Crystal record: Na5CrNi4O10 (R-3m)

The starting structure is that of Li5FeNi4O10 (R-3m), with Li replaced by Na, and Fe replaced by Cr.

VASP relaxed the atoms and the lattice in PBE+U, with PBE PAW potentials (O, Na_pv, Cr_pv, Ni_pv), a 520 eV cutoff, Gaussian smearing of 0.05 eV, U = 3.7 eV on Cr d, U = 6.2 eV on Ni d and 8×8×8 k-points along the computed cell's own vectors. The spins are collinear and spin–orbit coupling is left out, so no moment has an orbital part. An atom's moment is the part within a sphere round it, so the atoms' moments needn't add up to the cell's. In a test, such moments on V to Ni lay typically 0.2 to 0.4 μB from measured ordered moments. In a test, a search of spin orders like the one below ended with antiparallel spins for three in four known antiferromagnets, and with parallel ones for seven in eight ferromagnets.

Computing times, on virtual CPUs of a shared Intel Xeon server
Method | k-points | Work | Runs | Total CPU time
PBE+U (VASP) | 8×8×8 | 1 cell of 20 atoms, relaxed | 12 | 140 h
A total includes any relaxation, mostly from another method's geometry, and further runs for band edges, spin states, other properties or references, whose cells and meshes can differ.

A machine-learned potential finds that the relaxed structure, once disturbed, distorts and gains about 12 meV per atom or more. The PBE+U formation energy is against the pure elements, each relaxed by the same method but with no U on Cr or Ni. It includes the fitted corrections of Wang et al. (2021) that the Materials Project uses: −0.687 eV for each O, −1.999 eV for each Cr and −2.541 eV for each Ni. In a test on known compounds, such values lay typically 0.05 eV per atom from measured enthalpies, and over 0.18 in one case of ten. It doesn't show whether the crystal is stable against other compounds.

Property | Method and value
Net spin moment of the 20-atom cell | PBE+U gives 7.00 μB
Formation energy | PBE+U gives −1.520 eV/atom
Volume | PBE+U gives 10.44 Å³ per atom

In PBE+U the state given has parallel spins, and no gap or one of under 0.1 eV. Its spins started with sizes of 4 μB on Cr and 3 μB on Ni. The crystal was first relaxed from a start with parallel spins, and two other patterns of signs were then tried at that geometry. The first state is the one given. The nearest other had antiparallel spins that don't cancel, with a net moment of 1.03 μB for this cell, and lay within 1 meV per atom of Cr or Ni of it, above or below. So small a difference leaves the true order open. The relaxation kept the symmetry of the atoms and their starting spins. Any distortions of under 0.02 Å were then averaged out.

The crystal is trigonal, R-3m (No. 166, hexagonal axes), with a = 3.009 Å, c = 79.877 Å. These and the sites are of the conventional cell, and the computed one has 20 atoms.

Element | Site | Position | Spin moment in PBE+U (μB)
O | 6c | 0, 0, 0.3535 | −0.20
O | 6c | 0, 0, 0.4461 | −0.19
O | 6c | 0, 0, 0.1533 | −0.03
O | 6c | 0, 0, 0.2467 | −0.20
O | 6c | 0, 0, 0.0462 | −0.20
Na | 6c | 0, 0, 0.2005 | 0.00
Na | 6c | 0, 0, 0.3998 | 0.01
Na | 3a | 0, 0, 0 | 0.01
Cr | 3b | 0, 0, 1/2 | 2.96
Ni | 6c | 0, 0, 0.0996 | 1.46
Ni | 6c | 0, 0, 0.3002 | 1.45